Relaxed structures: La2AuAgSb4

In La2AuAgSb4, every La atom was replaced by Ca, Y, Nd or Sm. Each began in the structure of La2AuAgSb4, and the atoms and the lattice relaxed within its symmetry.

Ca2AuAgSb4 (P-4m2), held on the lattice of La2AuAgSb4, relaxed in PBEsol:
{"group": "P-4m2", "cell": {"a": 4.395, "c": 10.508}, "sites": [["Ag", "1b", 0.5, 0.5, 0], ["Au", "1a", 0, 0, 0], ["Ca", "2g", 0, 0.5, 0.2514], ["Sb", "1c", 0.5, 0.5, 0.5], ["Sb", "1d", 0, 0, 0.5], ["Sb", "2g", 0, 0.5, 0.8304]]}
